LiHfPdIn (F-43m)

This crystal was built from LiTiPdIn (F-43m) by replacing Ti by Hf.

How was it computed?
r2SCAN: meta-GGA DFT (VASP), gave the structure
HSE06: hybrid DFT (VASP), at the r2SCAN geometry

Computing times, on virtual CPUs of a shared Intel Xeon server
Method | k-points | One run
r2SCAN (VASP) | 8×8×8 | not given
SCAN (GPAW) | 8×8×8 | 2.4 min on 2 CPUs
TASK (GPAW) | 8×8×8 | 1.7 min on 2 CPUs
HSE06 (VASP) | 4×4×4 | not given
DD-RSH-CAM (VASP) | 4×4×4 | not given
PBEsol+DMFT (w2dynamics) | 16×16×16 | not given
One run is the wall time to compute the 4-atom cell from scratch, at fixed geometry with those k-points, plus any analysis of its bands, orbitals and charges, which differs between methods. One run of DD-RSH-CAM (VASP) leaves out the run for its permittivity. DMFT's k-points and times are for primitive cells, which can have fewer atoms, and one run covers its bands and all the iterations of its loop.

A mobility here is the drift mobility that phonons alone allow, with no impurities, defects or alloy disorder; a Hall mobility can be 0.6 to 2 times that. It is from the Boltzmann equation at the r2SCAN geometry, with bands fitted to a separate HSE06 run and spin–orbit coupling added. The phonons and couplings are PBEsol's, as the program for them takes no meta-GGA. The phonons are adjusted to match the speeds of sound and zone-centre vibrations of r2SCAN (VASP), and PBEsol's permittivity is lowered by a rule tuned to measured ones. In tests with r2SCAN the mobility was 0.7 to 1.2 times the highest measured one for the purest crystals (Si, Ge, GaAs and InP). Across 33 crystals this ratio was typically 1.3, as it was with PBEsol, and between 0.8 and 5 in four cases out of five. A change of under about 10% can be numerical. A review of the runs doubts the band gap from TASK (GPAW), as the run may have ended in a false, metastable or unconverged electronic or spin state.

What does the calculation predict?
Method | Band gap (eV) | Formation energy (eV/atom) | Volume per atom (Å³) | Electron mobility at 300 K (mean over directions), in cm²/(V s)
r2SCAN | 0.69 | −0.590 | 16.87 | 89.7
HSE06 | 0.81 | n/a | n/a | n/a

In r2SCAN the gap is indirect; the valence edge is mainly Hf d and Pd p; the conduction edge is mainly Pd d and Hf d. TASK in the program GPAW disagrees on the band gap, giving 0.00 eV. BLYP+SOC in the program VASP disagrees on the band gap, giving 0.42 eV. Dynamical mean-field theory (PBEsol+DMFT in w2dynamics; U = 5.1 eV and J = 0.7 eV on Pd d) describes the paramagnet at 600 K. Such results depend on U and J, and a gap is typically 0.6 eV off. The paramagnet is an insulator, whose states are 6% Pd d just below the gap and 15% just above. It has a gap of about 0.5 eV and no large unscreened d moment.

What is known of its stability?
At 0 K, r2SCAN finds no imaginary vibration at the zone centre.

Where are the atoms?
data_LiHfPdIn
_symmetry_space_group_name_H-M 'F-43m'
_symmetry_Int_Tables_number 216
_cell_length_a 6.463
_cell_length_b 6.463
_cell_length_c 6.463
_cell_angle_alpha 90
_cell_angle_beta 90
_cell_angle_gamma 90
loop_
_atom_site_label
_atom_site_fract_x
_atom_site_fract_y
_atom_site_fract_z
Li1 0 0 0
Hf1 0.25 0.25 0.25
Pd1 0 0 0.5
In1 0.25 0.25 0.75